Relaxed structures: BN

In BN, every B atom was replaced by Al or Ga. Each began in the structure of BN, and the atoms and the lattice relaxed within its symmetry.

BN (P63/mmc), unstable to distortion according to a learned potential, relaxed in LDA (GPAW):
{"group": "P6_3/mmc", "cell": {"a": 2.487, "c": 6.415}, "sites": [["B", "2b", 0, 0, 0.25], ["N", "2d", "1/3", "2/3", 0.75]]}

BN (P63/mmc), unstable to distortion according to a learned potential, relaxed in optB88-vdW (SIESTA):
{"group": "P6_3/mmc", "cell": {"a": 2.53, "c": 6.394}, "sites": [["B", "2b", 0, 0, 0.25], ["N", "2d", "1/3", "2/3", 0.75]]}

AlN (P63/mmc), unstable to distortion according to a learned potential, relaxed in r2SCAN+rVV10 (VASP):
{"group": "P6_3/mmc", "cell": {"a": 3.104, "c": 7.317}, "sites": [["Al", "2b", 0, 0, 0.25], ["N", "2d", "1/3", "2/3", 0.75]]}

AlN (P63/mmc), unstable to distortion according to a learned potential, relaxed in LDA (GPAW):
{"group": "P6_3/mmc", "cell": {"a": 3.1, "c": 7.089}, "sites": [["Al", "2b", 0, 0, 0.25], ["N", "2d", "1/3", "2/3", 0.75]]}

AlN (P63/mmc), unstable to distortion according to a learned potential, relaxed in optB88-vdW (SIESTA):
{"group": "P6_3/mmc", "cell": {"a": 3.142, "c": 7.015}, "sites": [["Al", "2b", 0, 0, 0.25], ["N", "2d", "1/3", "2/3", 0.75]]}

GaN (P63/mmc), unstable to distortion according to a learned potential, relaxed in r2SCAN+rVV10 (VASP):
{"group": "P6_3/mmc", "cell": {"a": 3.186, "c": 6.914}, "sites": [["Ga", "2b", 0, 0, 0.25], ["N", "2d", "1/3", "2/3", 0.75]]}

GaN (P63/mmc), unstable to distortion according to a learned potential, relaxed in LDA (GPAW):
{"group": "P6_3/mmc", "cell": {"a": 3.219, "c": 6.815}, "sites": [["Ga", "2b", 0, 0, 0.25], ["N", "2d", "1/3", "2/3", 0.75]]}

GaN (P63/mmc), unstable to distortion according to a learned potential, relaxed in optB88-vdW (SIESTA):
{"group": "P6_3/mmc", "cell": {"a": 3.23, "c": 7.114}, "sites": [["Ga", "2b", 0, 0, 0.25], ["N", "2d", "1/3", "2/3", 0.75]]}
